Relaxed structures: CdZn5S6

In CdZn5S6, one S atom in 18 (site 1 of 6) was replaced by Cl, As or Br. All runs used one cell of 36 atoms, in which the atoms and the lattice relaxed.

Cl substituting for S (site 1 of 6) in CdZn5S6 (P3m1), 1 in 18, relaxed in PBEsol (VASP):
{"group": "P31m", "cell": {"a": 6.676, "c": 19.127}, "sites": [["Cd", "1a", 0, 0, 0.1747], ["Cd", "2b", "1/3", "2/3", 0.165], ["Cl", "1a", 0, 0, 0.0289], ["S", "1a", 0, 0, 0.7057], ["S", "2b", "1/3", "2/3", 0.0319], ["S", "2b", "1/3", "2/3", 0.7048], ["S", "3c", 0, 0.3321, 0.3836], ["S", "3c", 0, 0.3337, 0.8658], ["S", "3c", 0, 0.6604, 0.2236], ["S", "3c", 0, 0.6666, 0.5446], ["Zn", "1a", 0, 0, 0.8268], ["Zn", "2b", "1/3", "2/3", 0.8255], ["Zn", "3c", 0, 0.3331, 0.5054], ["Zn", "3c", 0, 0.3586, 0.9859], ["Zn", "3c", 0, 0.6648, 0.3452], ["Zn", "3c", 0, 0.6671, 0.6658]]}

As substituting for S (site 1 of 6) in CdZn5S6 (P3m1), 1 in 18, relaxed in PBEsol (VASP):
{"group": "P31m", "cell": {"a": 6.635, "c": 19.09}, "sites": [["As", "1a", 0, 0, 0.0336], ["Cd", "1a", 0, 0, 0.1656], ["Cd", "2b", "1/3", "2/3", 0.1632], ["S", "1a", 0, 0, 0.7068], ["S", "2b", "1/3", "2/3", 0.0313], ["S", "2b", "1/3", "2/3", 0.705], ["S", "3c", 0, 0.3322, 0.3832], ["S", "3c", 0, 0.3362, 0.8666], ["S", "3c", 0, 0.6639, 0.223], ["S", "3c", 0, 0.6668, 0.5447], ["Zn", "1a", 0, 0, 0.829], ["Zn", "2b", "1/3", "2/3", 0.8263], ["Zn", "3c", 0, 0.3332, 0.505], ["Zn", "3c", 0, 0.3378, 0.9885], ["Zn", "3c", 0, 0.6649, 0.3438], ["Zn", "3c", 0, 0.6678, 0.6663]]}

Br substituting for S (site 1 of 6) in CdZn5S6 (P3m1), 1 in 18, relaxed in PBEsol (VASP):
{"group": "P31m", "cell": {"a": 6.689, "c": 19.198}, "sites": [["Br", "1a", 0, 0, 0.0321], ["Cd", "1a", 0, 0, 0.1812], ["Cd", "2b", "1/3", "2/3", 0.1649], ["S", "1a", 0, 0, 0.7055], ["S", "2b", "1/3", "2/3", 0.0315], ["S", "2b", "1/3", "2/3", 0.7037], ["S", "3c", 0, 0.3314, 0.3844], ["S", "3c", 0, 0.335, 0.8642], ["S", "3c", 0, 0.6566, 0.2249], ["S", "3c", 0, 0.6666, 0.5446], ["Zn", "1a", 0, 0, 0.8264], ["Zn", "2b", "1/3", "2/3", 0.8238], ["Zn", "3c", 0, 0.3329, 0.5057], ["Zn", "3c", 0, 0.3685, 0.9835], ["Zn", "3c", 0, 0.6637, 0.3463], ["Zn", "3c", 0, 0.6676, 0.6654]]}
